Relaxed structures: Sr5CdO6

In Sr5CdO6, one Sr atom in 10 (site 3 of 3) was replaced by La or Pb. All runs used one cell of 24 atoms, in which the atoms and the lattice relaxed.

Sr5CdO6 (Pmmm), relaxed in PBE (SIESTA):
{"group": "Pmmm", "cell": {"a": 3.633, "b": 5.156, "c": 10.844}, "sites": [["Cd", "1d", 0.5, 0, 0.5], ["O", "1a", 0, 0, 0], ["O", "1h", 0.5, 0.5, 0.5], ["O", "2q", 0, 0, 0.3428], ["O", "2t", 0.5, 0.5, 0.1685], ["Sr", "1e", 0, 0.5, 0], ["Sr", "2r", 0, 0.5, 0.3406], ["Sr", "2s", 0.5, 0, 0.1714]]}

La substituting for Sr (site 3 of 3) in Sr5CdO6 (Pmmm), 1 in 10, relaxed in PBEsol (VASP):
{"group": "Fmmm", "cell": {"a": 7.276, "b": 10.103, "c": 21.695}, "sites": [["Cd", "8f", 0.25, 0.25, 0.25], ["La", "4a", 0, 0, 0], ["O", "8d", 0.25, 0, 0.25], ["O", "8h", 0, 0.2414, 0], ["O", "16m", 0, 0.2488, 0.3359], ["O", "16n", 0.2418, 0, 0.0792], ["Sr", "4b", 0, 0, 0.5], ["Sr", "8i", 0, 0, 0.1717], ["Sr", "8i", 0, 0, 0.3282], ["Sr", "16j", 0.25, 0.25, 0.0871]]}

La substituting for Sr (site 3 of 3) in Sr5CdO6 (Pmmm), 1 in 10, relaxed in PBE (SIESTA):
{"group": "Fmmm", "cell": {"a": 7.379, "b": 10.244, "c": 22.053}, "sites": [["Cd", "8f", 0.25, 0.25, 0.25], ["La", "4a", 0, 0, 0], ["O", "8d", 0.25, 0, 0.25], ["O", "8h", 0, 0.2412, 0], ["O", "16m", 0, 0.2487, 0.3366], ["O", "16n", 0.242, 0, 0.0791], ["Sr", "4b", 0, 0, 0.5], ["Sr", "8i", 0, 0, 0.1714], ["Sr", "8i", 0, 0, 0.3284], ["Sr", "16j", 0.25, 0.25, 0.0868]]}

Pb substituting for Sr (site 3 of 3) in Sr5CdO6 (Pmmm), 1 in 10, relaxed in PBEsol (VASP):
{"group": "Fmmm", "cell": {"a": 7.169, "b": 10.177, "c": 21.381}, "sites": [["Cd", "8f", 0.25, 0.25, 0.25], ["O", "8d", 0.25, 0, 0.25], ["O", "8h", 0, 0.245, 0], ["O", "16m", 0, 0.2495, 0.3282], ["O", "16n", 0.2453, 0, 0.0861], ["Pb", "4b", 0, 0, 0.5], ["Sr", "4a", 0, 0, 0], ["Sr", "8i", 0, 0, 0.1714], ["Sr", "8i", 0, 0, 0.3301], ["Sr", "16j", 0.25, 0.25, 0.0858]]}

Pb substituting for Sr (site 3 of 3) in Sr5CdO6 (Pmmm), 1 in 10, relaxed in PBE (SIESTA):
{"group": "Fmmm", "cell": {"a": 7.275, "b": 10.326, "c": 21.726}, "sites": [["Cd", "8f", 0.25, 0.25, 0.25], ["O", "8d", 0.25, 0, 0.25], ["O", "8h", 0, 0.2446, 0], ["O", "16m", 0, 0.2494, 0.3287], ["O", "16n", 0.2451, 0, 0.0862], ["Pb", "4b", 0, 0, 0.5], ["Sr", "4a", 0, 0, 0], ["Sr", "8i", 0, 0, 0.1712], ["Sr", "8i", 0, 0, 0.3301], ["Sr", "16j", 0.25, 0.25, 0.0856]]}
